Relaxed structures: MgZnO2

In strained MgZnO2, one Zn atom in 8 was replaced by Al, Ga or In. All runs used one cell of 32 atoms, in which the atoms and the lattice normal to the strained plane relaxed.

MgZnO2 (Cmmm), under +1.6% of biaxial strain in the (001) plane ({001} on the underlying tetragonal axes), relaxed in PBE:
{"group": "Cmmm", "cell": {"a": 7.994, "b": 8.017, "c": 3.253}, "sites": [["Mg", "4i", 0, 0.3198, 0], ["O", "4g", 0.1787, 0.5, 0], ["O", "4j", 0, 0.1823, 0.5], ["Zn", "4h", 0.1783, 0, 0.5]]}

Al substituting for Zn in MgZnO2 (Cmmm), under +1.6% of biaxial strain in the (001) plane ({001} on the underlying tetragonal axes), 1 in 8, relaxed in PBE:
{"group": "Imm2", "cell": {"a": 8.017, "b": 13.003, "c": 7.994}, "sites": [["Al", "2b", 0, 0.5, 0.1737], ["Mg", "8e", 0.1804, 0.125, 0.504], ["Mg", "8e", 0.1814, 0.3757, 0.4968], ["O", "4c", 0.1712, 0.5, 0.0232], ["O", "4c", 0.1821, 0, 0.0007], ["O", "4d", 0, 0.1246, 0.6793], ["O", "4d", 0, 0.1254, 0.325], ["O", "4d", 0, 0.3757, 0.6738], ["O", "4d", 0, 0.3874, 0.3074], ["O", "8e", 0.1828, 0.2502, 0.9988], ["Zn", "2a", 0, 0, 0.1789], ["Zn", "2a", 0, 0, 0.823], ["Zn", "2b", 0, 0.5, 0.8156], ["Zn", "4d", 0, 0.2479, 0.1763], ["Zn", "4d", 0, 0.2504, 0.8197]]}

Ga substituting for Zn in MgZnO2 (Cmmm), under +1.6% of biaxial strain in the (001) plane ({001} on the underlying tetragonal axes), 1 in 8, relaxed in PBE:
{"group": "Imm2", "cell": {"a": 8.017, "b": 13.076, "c": 7.994}, "sites": [["Ga", "2b", 0, 0.5, 0.1761], ["Mg", "8e", 0.1797, 0.1257, 0.5023], ["Mg", "8e", 0.1824, 0.3752, 0.5], ["O", "4c", 0.1759, 0.5, 0.0123], ["O", "4c", 0.1827, 0, 0.0004], ["O", "4d", 0, 0.1247, 0.6792], ["O", "4d", 0, 0.125, 0.3234], ["O", "4d", 0, 0.3749, 0.6756], ["O", "4d", 0, 0.3816, 0.3138], ["O", "8e", 0.1827, 0.2503, 0.9994], ["Zn", "2a", 0, 0, 0.1786], ["Zn", "2a", 0, 0, 0.822], ["Zn", "2b", 0, 0.5, 0.8137], ["Zn", "4d", 0, 0.2474, 0.1767], ["Zn", "4d", 0, 0.2499, 0.8202]]}

In substituting for Zn in MgZnO2 (Cmmm), under +1.6% of biaxial strain in the (001) plane ({001} on the underlying tetragonal axes), 1 in 8, relaxed in PBE:
{"group": "Imm2", "cell": {"a": 8.017, "b": 13.23, "c": 7.994}, "sites": [["In", "2b", 0, 0.5, 0.1841], ["Mg", "8e", 0.1782, 0.1264, 0.4966], ["Mg", "8e", 0.1836, 0.3733, 0.5073], ["O", "4c", 0.1854, 0, 0.9973], ["O", "4c", 0.187, 0.5, 0.993], ["O", "4d", 0, 0.1236, 0.318], ["O", "4d", 0, 0.125, 0.6774], ["O", "4d", 0, 0.3674, 0.3297], ["O", "4d", 0, 0.3737, 0.6818], ["O", "8e", 0.1824, 0.251, 0.0008], ["Zn", "2a", 0, 0, 0.1755], ["Zn", "2a", 0, 0, 0.8183], ["Zn", "2b", 0, 0.5, 0.8114], ["Zn", "4d", 0, 0.2465, 0.1774], ["Zn", "4d", 0, 0.2482, 0.8212]]}
